Relaxed structures: Ti2WB2

The outermost plane of Ti on both faces of a (100) film of Ti2WB2 was replaced by Sc, Zr or Hf. The film has 15 atoms in its cell. They relaxed, at the in-plane lattice that an earlier step gave it.

A (100) film of Ti2WB2, about 9 Å thick (on the ordered crystal's own axes), relaxed in PBEsol:
15
Lattice="5.9835 0 0 0 3.1477 0 0 0 21.152" pbc="T T F"
Ti 5.013 0 6.633
B 0.583 1.574 7.139
W 2.921 1.574 7.513
B 5.261 1.574 8.281
Ti 1.093 0 8.7
Ti 4.049 0 9.511
B 2.364 1.574 9.92
W 0 1.574 10.576
B 3.619 1.574 11.232
Ti 1.935 0 11.641
Ti 4.89 0 12.452
B 0.723 1.574 12.871
W 3.063 1.574 13.639
B 5.4 1.574 14.013
Ti 0.971 0 14.519

A (100) film of Ti2WB2, about 9 Å thick (on the ordered crystal's own axes), relaxed in r2SCAN:
15
Lattice="5.9835 0 0 0 3.1477 0 0 0 21.152" pbc="T T F"
Ti 5.031 0 6.591
B 0.597 1.574 7.111
W 2.924 1.574 7.468
B 5.272 1.574 8.254
Ti 1.101 0 8.692
Ti 4.053 0 9.496
B 2.364 1.574 9.926
W 0 1.574 10.576
B 3.62 1.574 11.226
Ti 1.931 0 11.656
Ti 4.882 0 12.46
B 0.711 1.574 12.898
W 3.059 1.574 13.684
B 5.386 1.574 14.041
Ti 0.953 0 14.561

A (100) film of Ti2WB2, about 9 Å thick (on the ordered crystal's own axes), with Sc for the outermost Ti, relaxed in PBEsol:
15
Lattice="5.9835 0 0 0 3.1477 0 0 0 20.8865" pbc="T T F"
Sc 5.104 0 6.253
B 0.703 1.574 7.101
W 2.883 1.574 7.368
B 5.295 1.574 8.112
Ti 1.102 0 8.637
Ti 4.04 0 9.352
B 2.368 1.574 9.809
W 0 1.574 10.443
B 3.616 1.574 11.078
Ti 1.944 0 11.535
Ti 4.882 0 12.25
B 0.689 1.574 12.774
W 3.101 1.574 13.519
B 5.28 1.574 13.786
Sc 0.88 0 14.633

A (100) film of Ti2WB2, about 9 Å thick (on the ordered crystal's own axes), with Sc for the outermost Ti, relaxed in r2SCAN:
15
Lattice="5.9835 0 0 0 3.1477 0 0 0 20.8865" pbc="T T F"
Sc 5.113 0 6.201
B 0.713 1.574 7.07
W 2.874 1.574 7.319
B 5.309 1.574 8.082
Ti 1.107 0 8.625
Ti 4.044 0 9.334
B 2.366 1.574 9.814
W 0 1.574 10.443
B 3.617 1.574 11.072
Ti 1.939 0 11.553
Ti 4.876 0 12.261
B 0.675 1.574 12.804
W 3.11 1.574 13.567
B 5.27 1.574 13.816
Sc 0.87 0 14.685

A (100) film of Ti2WB2, about 9 Å thick (on the ordered crystal's own axes), with Zr for the outermost Ti, relaxed in PBEsol:
15
Lattice="5.9835 0 0 0 3.1477 0 0 0 20.8865" pbc="T T F"
Zr 5.045 0 6.295
B 0.671 1.574 7.038
W 2.896 1.574 7.368
B 5.29 1.574 8.134
Ti 1.099 0 8.6
Ti 4.049 0 9.362
B 2.366 1.574 9.8
W 0 1.574 10.443
B 3.617 1.574 11.086
Ti 1.935 0 11.525
Ti 4.885 0 12.286
B 0.694 1.574 12.752
W 3.088 1.574 13.518
B 5.312 1.574 13.848
Zr 0.939 0 14.592

A (100) film of Ti2WB2, about 9 Å thick (on the ordered crystal's own axes), with Zr for the outermost Ti, relaxed in r2SCAN:
15
Lattice="5.9835 0 0 0 3.1477 0 0 0 20.8865" pbc="T T F"
Zr 5.069 0 6.243
B 0.688 1.574 7.016
W 2.894 1.574 7.317
B 5.302 1.574 8.105
Ti 1.106 0 8.595
Ti 4.052 0 9.345
B 2.365 1.574 9.806
W 0 1.574 10.443
B 3.618 1.574 11.08
Ti 1.932 0 11.542
Ti 4.878 0 12.292
B 0.681 1.574 12.781
W 3.089 1.574 13.569
B 5.296 1.574 13.871
Zr 0.914 0 14.643

A (100) film of Ti2WB2, about 9 Å thick (on the ordered crystal's own axes), with Hf for the outermost Ti, relaxed in PBEsol:
15
Lattice="5.9835 0 0 0 3.1477 0 0 0 20.8865" pbc="T T F"
Hf 5.034 0 6.328
B 0.659 1.574 7.031
W 2.893 1.574 7.362
B 5.285 1.574 8.139
Ti 1.096 0 8.6
Ti 4.046 0 9.363
B 2.365 1.574 9.799
W 0 1.574 10.443
B 3.618 1.574 11.087
Ti 1.937 0 11.524
Ti 4.888 0 12.287
B 0.698 1.574 12.748
W 3.09 1.574 13.524
B 5.324 1.574 13.855
Hf 0.949 0 14.558

A (100) film of Ti2WB2, about 9 Å thick (on the ordered crystal's own axes), with Hf for the outermost Ti, relaxed in r2SCAN:
15
Lattice="5.9835 0 0 0 3.1477 0 0 0 20.8865" pbc="T T F"
Hf 5.054 0 6.287
B 0.672 1.574 7.005
W 2.893 1.574 7.314
B 5.297 1.574 8.111
Ti 1.103 0 8.592
Ti 4.05 0 9.348
B 2.365 1.574 9.804
W 0 1.574 10.443
B 3.619 1.574 11.082
Ti 1.934 0 11.539
Ti 4.88 0 12.295
B 0.687 1.574 12.775
W 3.091 1.574 13.573
B 5.311 1.574 13.881
Hf 0.93 0 14.6
